Relaxed structures: AgIn

The outermost plane of In on both faces of a (100) film of AgIn was replaced by Al, Sn or Bi. The film has 16 atoms in its cell. They relaxed, at the in-plane lattice that an earlier step gave it.

A (100) film of AgIn, about 13 Å thick (on the ordered crystal's own axes), relaxed in PBEsol:
16
Lattice="5.5595 0 0 0 4.5155 0 0 0 24.9784" pbc="T T F"
In 4.274 1.129 7.006
Ag 1.549 1.129 7.612
Ag 0.024 3.387 8.164
In 2.815 3.387 8.681
In 5.458 1.129 10.034
Ag 2.754 1.129 10.588
Ag 1.211 3.387 11.232
In 4.032 3.387 11.887
In 1.063 1.129 13.091
Ag 3.884 1.129 13.746
Ag 2.342 3.387 14.39
In 5.197 3.387 14.944
In 2.281 1.129 16.297
Ag 5.072 1.129 16.815
Ag 3.547 3.387 17.367
In 0.822 3.387 17.972

A (100) film of AgIn, about 13 Å thick (on the ordered crystal's own axes), relaxed in r2SCAN:
16
Lattice="5.5595 0 0 0 4.5155 0 0 0 24.9784" pbc="T T F"
In 4.269 1.129 6.786
Ag 1.55 1.129 7.417
Ag 0.02 3.387 8.01
In 2.819 3.387 8.591
In 5.472 1.129 9.917
Ag 2.779 1.129 10.557
Ag 1.227 3.387 11.177
In 4.067 3.387 11.897
In 1.029 1.129 13.082
Ag 3.869 1.129 13.801
Ag 2.317 3.387 14.422
In 5.184 3.387 15.061
In 2.277 1.129 16.387
Ag 5.075 1.129 16.968
Ag 3.546 3.387 17.561
In 0.827 3.387 18.192

A (100) film of AgIn, about 13 Å thick (on the ordered crystal's own axes), with Al for the outermost In, relaxed in PBEsol:
16
Lattice="5.5595 0 0 0 4.5155 0 0 0 23.9638" pbc="T T F"
Ag 1.292 1.129 7.009
Al 4.01 1.129 7.028
Ag 5.282 3.387 7.374
In 2.526 3.387 8.04
In 5.445 1.129 9.558
Ag 2.711 1.129 9.99
Ag 1.188 3.387 10.763
In 3.979 3.387 11.335
In 1.117 1.129 12.629
Ag 3.908 1.129 13.201
Ag 2.385 3.387 13.973
In 5.21 3.387 14.406
In 2.57 1.129 15.924
Ag 5.373 1.129 16.589
Al 1.086 3.387 16.935
Ag 3.803 3.387 16.954

A (100) film of AgIn, about 13 Å thick (on the ordered crystal's own axes), with Al for the outermost In, relaxed in r2SCAN:
16
Lattice="5.5595 0 0 0 4.5155 0 0 0 23.9638" pbc="T T F"
Ag 1.207 1.129 6.87
Al 3.939 1.129 7.026
Ag 5.212 3.387 7.195
In 2.449 3.387 7.891
In 5.419 1.129 9.523
Ag 2.686 1.129 9.909
Ag 1.168 3.387 10.713
In 3.953 3.387 11.325
In 1.143 1.129 12.639
Ag 3.928 1.129 13.251
Ag 2.41 3.387 14.055
In 5.236 3.387 14.441
In 2.647 1.129 16.072
Ag 5.443 1.129 16.769
Al 1.157 3.387 16.938
Ag 3.888 3.387 17.094

A (100) film of AgIn, about 13 Å thick (on the ordered crystal's own axes), with Sn for the outermost In, relaxed in PBEsol:
16
Lattice="5.5595 0 0 0 4.5155 0 0 0 23.9638" pbc="T T F"
Sn 4.19 1.129 6.405
Ag 1.461 1.129 7.041
Ag 5.465 3.387 7.569
In 2.701 3.387 8.133
In 5.398 1.129 9.482
Ag 2.7 1.129 10.073
Ag 1.159 3.387 10.657
In 4.001 3.387 11.362
In 1.095 1.129 12.601
Ag 3.937 1.129 13.307
Ag 2.395 3.387 13.891
In 5.257 3.387 14.481
In 2.395 1.129 15.83
Ag 5.191 1.129 16.394
Ag 3.635 3.387 16.923
Sn 0.906 3.387 17.559

A (100) film of AgIn, about 13 Å thick (on the ordered crystal's own axes), with Sn for the outermost In, relaxed in r2SCAN:
16
Lattice="5.5595 0 0 0 4.5155 0 0 0 23.9638" pbc="T T F"
Sn 4.146 1.129 6.215
Ag 1.426 1.129 6.815
Ag 5.429 3.387 7.409
In 2.671 3.387 8.017
In 5.379 1.129 9.336
Ag 2.706 1.129 10.048
Ag 1.149 3.387 10.562
In 4.02 3.387 11.374
In 1.075 1.129 12.589
Ag 3.947 1.129 13.402
Ag 2.39 3.387 13.916
In 5.276 3.387 14.628
In 2.424 1.129 15.947
Ag 5.226 1.129 16.554
Ag 3.67 3.387 17.149
Sn 0.95 3.387 17.749

A (100) film of AgIn, about 13 Å thick (on the ordered crystal's own axes), with Bi for the outermost In, relaxed in PBEsol:
16
Lattice="5.5595 0 0 0 4.5155 0 0 0 23.9638" pbc="T T F"
Bi 5.063 1.129 6.019
Ag 2.267 1.129 6.958
Ag 0.646 3.387 7.511
In 3.447 3.387 8.141
In 0.057 1.129 9.243
Ag 2.922 1.129 10.105
Ag 1.311 3.387 10.586
In 4.164 3.387 11.521
In 0.932 1.129 12.442
Ag 3.784 1.129 13.377
Ag 2.174 3.387 13.859
In 5.039 3.387 14.72
In 1.649 1.129 15.823
Ag 4.45 1.129 16.453
Ag 2.828 3.387 17.005
Bi 0.033 3.387 17.944

A (100) film of AgIn, about 13 Å thick (on the ordered crystal's own axes), with Bi for the outermost In, relaxed in r2SCAN:
16
Lattice="5.5595 0 0 0 4.5155 0 0 0 23.9638" pbc="T T F"
Bi 5.246 1.129 5.847
Ag 2.452 1.129 6.748
Ag 0.829 3.387 7.403
In 3.623 3.387 8.018
In 0.082 1.129 9.122
Ag 2.936 1.129 9.981
Ag 1.308 3.387 10.544
In 4.144 3.387 11.549
In 0.952 1.129 12.414
Ag 3.787 1.129 13.42
Ag 2.159 3.387 13.983
In 5.014 3.387 14.841
In 1.473 1.129 15.946
Ag 4.267 1.129 16.561
Ag 2.644 3.387 17.216
Bi 5.41 3.387 18.117
